Relaxed structures: Au7Cu

Biaxial strain was applied to Au7Cu in the (100) plane. Positive strain is tensile. Indices refer to the conventional cell of the ordered crystal (C2/m). On the cubic axes of the simpler crystal in which Cu and Au aren't told apart, (100) is of the type {111}. The atoms and the rest of the lattice relaxed, so that the only stress is the imposed one.

Au7Cu (C2/m), +1% biaxial strain in the (100) plane, relaxed in PBEsol (GPAW):
{"group": "C2/m", "cell": {"a": 9.86, "b": 5.81, "c": 5.016, "beta": 110.71}, "sites": [["Au", "2c", 0, 0, 0.5], ["Au", "4f", 0.25, 0.25, 0.5], ["Au", "4g", 0, 0.2537, 0], ["Au", "4i", 0.2446, 0.5, 0.9845], ["Cu", "2d", 0, 0.5, 0.5]]}

Au7Cu (C2/m), +2% biaxial strain in the (100) plane, relaxed in PBEsol (GPAW):
{"group": "C2/m", "cell": {"a": 9.757, "b": 5.868, "c": 5.065, "beta": 110.95}, "sites": [["Au", "2c", 0, 0, 0.5], ["Au", "4f", 0.25, 0.25, 0.5], ["Au", "4g", 0, 0.2537, 0], ["Au", "4i", 0.2448, 0.5, 0.9825], ["Cu", "2d", 0, 0.5, 0.5]]}

Au7Cu (C2/m), +3% biaxial strain in the (100) plane, relaxed in PBEsol (GPAW):
{"group": "C2/m", "cell": {"a": 9.64, "b": 5.925, "c": 5.115, "beta": 111.08}, "sites": [["Au", "2c", 0, 0, 0.5], ["Au", "4f", 0.25, 0.25, 0.5], ["Au", "4g", 0, 0.2538, 0], ["Au", "4i", 0.2449, 0.5, 0.9806], ["Cu", "2d", 0, 0.5, 0.5]]}

Au7Cu (C2/m), +3% biaxial strain in the (100) plane, other dimensions held, relaxed in PBEsol (GPAW):
{"group": "C2/m", "cell": {"a": 10.011, "b": 5.925, "c": 5.115, "beta": 111.11}, "sites": [["Au", "2c", 0, 0, 0.5], ["Au", "4f", 0.25, 0.25, 0.5], ["Au", "4g", 0, 0.2537, 0], ["Au", "4i", 0.2442, 0.5, 0.9823], ["Cu", "2d", 0, 0.5, 0.5]]}
